Relaxed structures: IrO2

One point defect at a time was put into IrO2: O vacancy; Ir vacancy; O interstitial. The perfect cell has 24 atoms. Its lattice was held, and the atoms relaxed.

A neutral O vacancy in IrO2 (P42/mnm), 24-atom cell, relaxed in r2SCAN (VASP):
{"group": "Imm2", "cell": {"a": 6.375, "b": 12.708, "c": 6.375}, "sites": [["Ir", "2a", 0, 0, 0.4673], ["Ir", "2b", 0, 0.5, 0.5034], ["Ir", "4d", 0, 0.1186, 0.0073], ["Ir", "4d", 0, 0.2498, 0.5019], ["Ir", "4d", 0, 0.374, 0.0013], ["O", "2a", 0, 0, 0.8121], ["O", "2b", 0, 0.5, 0.1922], ["O", "2b", 0, 0.5, 0.8108], ["O", "4d", 0, 0.2483, 0.1935], ["O", "4d", 0, 0.2489, 0.8118], ["O", "8e", 0.1914, 0.1248, 0.4915], ["O", "8e", 0.1922, 0.3765, 0.5063]]}

A neutral Ir vacancy in IrO2 (P42/mnm), 24-atom cell, relaxed in r2SCAN (VASP):
{"group": "Immm", "cell": {"a": 6.375, "b": 6.375, "c": 12.708}, "sites": [["Ir", "2b", 0, 0.5, 0.5], ["Ir", "4i", 0, 0, 0.1194], ["Ir", "4i", 0, 0, 0.3727], ["Ir", "4j", 0, 0.5, 0.246], ["O", "4g", 0, 0.1878, 0], ["O", "4h", 0, 0.1895, 0.5], ["O", "8l", 0, 0.1901, 0.2473], ["O", "8m", 0.1918, 0.5, 0.3742], ["O", "8m", 0.2044, 0.5, 0.1338]]}

A neutral O interstitial in IrO2 (P42/mnm), 24-atom cell, relaxed in r2SCAN (VASP):
25
Lattice="4.5077 4.5077 0 4.5077 -4.5077 0 -4.5077 0 -6.3538" pbc="T T T"
Ir -0.017 -0.063 -6.302
O 1.337 1.358 -6.309
O -1.357 3.079 -6.328
O 3.947 1.303 -5.168
Ir 2.251 -2.316 -4.741
O 0.861 -0.926 -4.741
O -0.879 0.813 -4.741
Ir 2.11 2.332 -4.741
O 0.772 3.67 -4.741
O 3.14 0.496 -4.315
O 1.364 -3.216 -3.155
Ir -0.002 -0.048 -3.181
O 3.085 3.106 -3.174
O 3.111 -1.536 -3.102
O 1.257 1.476 -3.129
Ir 4.466 -0.113 -3.049
O 3.654 -3.698 -1.605
Ir 2.218 -2.35 -1.567
O 0.82 -1.014 -1.626
Ir 2.285 2.225 -1.562
O 5.457 -0.885 -1.503
O 3.633 0.789 -1.524
Ir 0.048 -0.023 -0.08
O 2.966 -1.322 0
O 1.471 1.331 -0.027
